Crystal record: Cd3HgSeTe3 (Amm2)

This crystal was derived from Pb3HgSeTe3 (Amm2; itself made from PbTe by substitution) by replacing Pb by Cd.

Method
r2SCAN: meta-GGA DFT (VASP), gave the structure
PBEsol: plane-wave DFT (VASP), relaxed for itself
PET-MAD-S 1.6: machine-learned potential, relaxed for itself

Computing times, on virtual CPUs of a shared Intel Xeon server
Method | k-points | One run
r2SCAN (VASP) | 8×5×5 | not given
r2SCAN (GPAW) | 8×5×5 | 1.8 min on 8 CPUs
PBEsol (VASP) | 8×5×5 | not given
PET-MAD-S 1.6 | n/a | under 1 s on 1 CPU
One run is the wall time to compute the 8-atom cell from scratch, at fixed geometry with those k-points, plus any analysis of its bands, orbitals and charges, which differs between methods.

A machine-learned potential finds that this structure, once disturbed, distorts and gains at least 161 meV per atom. The density of states is a broadened average over interpolated bands, and can be 20% or more from the value at the Fermi level itself.

Structure
The crystal is orthorhombic, Amm2 (No. 38), with a = 4.254 Å, b = 11.814 Å, c = 8.805 Å. Its sites are Se 2a (0, 0, 0.472); Te 2a (0, 0, 0.034), 4e (1/2, 0.2693, 0.237); Hg 2b (1/2, 0, 0.767); Cd 4d (0, 0.2415, 0.490), 2b (1/2, 0, 0.274).

Properties
Formation energy (eV/atom): r2SCAN gives −0.352, PBEsol gives −0.237, PET-MAD-S 1.6 gives −0.373
Volume per atom (Å³): r2SCAN gives 27.66, PBEsol gives 26.40, PET-MAD-S 1.6 gives 27.69
Bulk modulus (GPa): PBEsol gives 49
Density of states at E_F (states/eV per atom): r2SCAN gives 0.24, PBEsol gives 0.30
Shear modulus (GPa): PBEsol gives 17
Debye temperature from elasticity (K): PBEsol gives 163
Highest phonon at Γ (cm⁻¹): PBEsol gives 164, PET-MAD-S 1.6 gives 168

It has no band gap in r2SCAN, and the states at the Fermi level are mainly Te p. mBEEF in the program VASP has no result, as its relaxation didn't settle in 14 steps.

Stability
At 0 K, PBEsol finds no imaginary vibration at the zone centre, though PET-MAD-S 1.6 finds a vibration that is very soft or unstable.